Relaxed structures: SnGe6Si

One point defect at a time was put into SnGe6Si: Ge-on-Si antisite; Ge vacancy (site 1 of 4); Si-on-Ge antisite (site 2 of 4). The perfect cell has 32 atoms. Its lattice was held, and the atoms relaxed.

A neutral Ge-on-Si antisite in SnGe6Si (Amm2), 32-atom cell, relaxed in r2SCAN (VASP):
{"group": "Cmm2", "cell": {"a": 8.157, "b": 16.29, "c": 11.535}, "sites": [["Ge", "2a", 0, 0, 0.5012], ["Ge", "2b", 0, 0.5, 0.5009], ["Ge", "2b", 0, 0.5, 0.9903], ["Ge", "4c", 0.25, 0.25, 0.1259], ["Ge", "4d", 0.2498, 0.5, 0.626], ["Ge", "4e", 0, 0.1233, 0.8762], ["Ge", "4e", 0, 0.127, 0.3769], ["Ge", "4e", 0, 0.2495, 0.001], ["Ge", "4e", 0, 0.3736, 0.3759], ["Ge", "4e", 0, 0.3746, 0.8743], ["Ge", "8f", 0.2494, 0.1209, 0.7539], ["Ge", "8f", 0.2495, 0.1296, 0.2549], ["Si", "2a", 0, 0, 0.9896], ["Si", "4e", 0, 0.2505, 0.4899], ["Sn", "4c", 0.25, 0.25, 0.6215], ["Sn", "4d", 0.2468, 0, 0.1239]]}

A neutral Ge-on-Si antisite in SnGe6Si (Amm2), 32-atom cell, relaxed in PBEsol (GPAW):
{"group": "Cmm2", "cell": {"a": 8.169, "b": 16.31, "c": 11.519}, "sites": [["Ge", "2a", 0, 0, 0.5013], ["Ge", "2b", 0, 0.5, 0.501], ["Ge", "2b", 0, 0.5, 0.9908], ["Ge", "4c", 0.25, 0.25, 0.1255], ["Ge", "4d", 0.2499, 0.5, 0.6256], ["Ge", "4e", 0, 0.1235, 0.8761], ["Ge", "4e", 0, 0.1268, 0.3768], ["Ge", "4e", 0, 0.2495, 0.0011], ["Ge", "4e", 0, 0.3739, 0.3757], ["Ge", "4e", 0, 0.3744, 0.8742], ["Ge", "8f", 0.2494, 0.1211, 0.7539], ["Ge", "8f", 0.2494, 0.1295, 0.2549], ["Si", "2a", 0, 0, 0.99], ["Si", "4e", 0, 0.2506, 0.4903], ["Sn", "4c", 0.25, 0.25, 0.6214], ["Sn", "4d", 0.2467, 0, 0.1239]]}

A neutral Ge vacancy (site 1 of 4) in SnGe6Si (Amm2), 32-atom cell, relaxed in r2SCAN (VASP):
31
Lattice="8.1571 0 0 -4.0785 -8.1451 0 0 0 -11.5347" pbc="T T T"
Ge 2.023 -4.013 -11.52
Ge 6.134 -4.013 -11.52
Si -2.085 -8.018 -11.319
Si 2.085 -8.018 -11.319
Ge 2.043 -1.949 -10.08
Ge 6.114 -1.949 -10.08
Ge -2.131 -5.985 -9.941
Ge 2.131 -5.985 -9.941
Ge 0 -6.176 -8.692
Ge 4.079 -2.143 -8.662
Ge 0 -1.841 -8.671
Sn 4.079 -4.778 -7.659
Ge 4.079 -7.939 -7.185
Ge 4.079 -0.068 -7.202
Sn 0 -4.04 -7.136
Si 2.179 -4.167 -5.802
Si 5.978 -4.167 -5.802
Ge 2.041 -0.012 -5.763
Ge 6.116 -0.012 -5.763
Ge 2.103 -2.142 -4.404
Ge 6.055 -2.142 -4.404
Ge -2.034 -6.088 -4.34
Ge 2.034 -6.088 -4.34
Ge 0 -2.147 -3.028
Ge 0 -6.002 -2.925
Ge 4.079 -6.025 -2.919
Ge 4.079 -2.059 -2.894
Ge 0 -4.047 -1.454
Ge 4.079 -4.044 -1.423
Sn 0 -0.025 -1.418
Sn 0 -8.065 -1.318

A neutral Ge vacancy (site 1 of 4) in SnGe6Si (Amm2), 32-atom cell, relaxed in PBEsol (GPAW):
31
Lattice="8.1694 0 0 -4.0847 -8.155 0 0 0 -11.5186" pbc="T T T"
Ge 2.026 -4.017 -11.493
Ge 6.143 -4.017 -11.493
Si -2.095 -8.014 -11.287
Si 2.095 -8.014 -11.287
Ge 2.054 -1.95 -10.058
Ge 6.115 -1.95 -10.058
Ge -2.187 -5.977 -9.895
Ge 2.187 -5.977 -9.895
Ge 0 -6.181 -8.699
Ge 4.085 -2.177 -8.608
Ge 0 -1.833 -8.641
Sn 4.085 -4.886 -7.734
Ge 4.085 -7.89 -7.21
Ge 4.085 -0.063 -7.194
Sn 0 -4.047 -7.124
Si 2.219 -4.174 -5.816
Si 5.95 -4.174 -5.816
Ge 2.032 -0.014 -5.76
Ge 6.138 -0.014 -5.76
Ge 2.113 -2.144 -4.412
Ge 6.057 -2.144 -4.412
Ge -2.042 -6.096 -4.339
Ge 2.042 -6.096 -4.339
Ge 0 -2.155 -3.025
Ge 0 -6.006 -2.924
Ge 4.085 -6.033 -2.909
Ge 4.085 -2.053 -2.876
Ge 0 -4.052 -1.444
Ge 4.085 -4.048 -1.413
Sn 0 -0.032 -1.417
Sn 0 -8.065 -1.306

A neutral Si-on-Ge antisite (site 2 of 4) in SnGe6Si (Amm2), 32-atom cell, relaxed in r2SCAN (VASP):
32
Lattice="8.1571 0 0 -4.0785 -8.1451 0 0 0 -11.5347" pbc="T T T"
Si 2.039 -8.141 -11.413
Si 2.039 -0.006 -11.426
Ge -2.039 -6.141 -10.107
Ge 2.039 -6.124 -10.106
Ge 2.039 -2.011 -10.108
Ge 6.118 -2.011 -10.105
Ge 0 -6.179 -8.695
Ge 4.079 -6.179 -8.695
Ge 0.001 -1.968 -8.702
Ge 4.077 -1.968 -8.702
Sn -0.007 -4.069 -7.167
Sn 4.085 -4.069 -7.167
Ge 4.085 -0.006 -7.216
Ge 8.151 -0.006 -7.216
Ge -2.039 -8.14 -5.782
Ge 6.118 -0.035 -5.755
Si 2.039 -4.079 -5.65
Si 6.118 -4.037 -5.623
Ge -2.039 -6.075 -4.338
Ge 2.039 -6.094 -4.337
Ge 2.039 -2.062 -4.341
Si 6.118 -2.062 -4.337
Ge -0.031 -2.104 -2.96
Ge 4.109 -2.104 -2.96
Ge 0 -6.04 -2.933
Ge 4.079 -6.04 -2.933
Ge -0.006 -4.066 -1.463
Ge 4.084 -4.066 -1.463
Sn 4.084 -0.005 -1.413
Sn 8.151 -0.005 -1.413
Ge -2.039 -4.074 -0.011
Ge 2.039 -4.064 -0.023

A neutral Si-on-Ge antisite (site 2 of 4) in SnGe6Si (Amm2), 32-atom cell, relaxed in PBEsol (GPAW):
32
Lattice="8.1694 0 0 -4.0847 -8.155 0 0 0 -11.5186" pbc="T T T"
Si 2.042 -8.15 -11.402
Si 2.042 -0.007 -11.417
Ge -2.042 -6.147 -10.091
Ge 2.042 -6.127 -10.089
Ge 2.042 -2.017 -10.093
Ge 6.127 -2.016 -10.09
Ge -0.001 -6.185 -8.682
Ge 4.085 -6.185 -8.682
Ge 0.001 -1.971 -8.69
Ge 4.084 -1.971 -8.69
Sn -0.008 -4.073 -7.157
Sn 4.093 -4.073 -7.157
Ge 4.091 -0.006 -7.2
Ge 8.163 -0.006 -7.2
Ge -2.042 -8.151 -5.774
Ge 6.127 -0.036 -5.747
Si 2.042 -4.085 -5.649
Si 6.127 -4.04 -5.619
Ge -2.042 -6.085 -4.331
Ge 2.042 -6.105 -4.331
Ge 2.042 -2.061 -4.334
Si 6.127 -2.063 -4.33
Ge -0.03 -2.106 -2.956
Ge 4.115 -2.106 -2.956
Ge 0 -6.048 -2.93
Ge 4.085 -6.048 -2.93
Ge -0.006 -4.071 -1.456
Ge 4.091 -4.071 -1.456
Sn 4.091 -0.005 -1.412
Sn 8.163 -0.005 -1.412
Ge -2.042 -4.08 -0.011
Ge 2.042 -4.069 -0.024
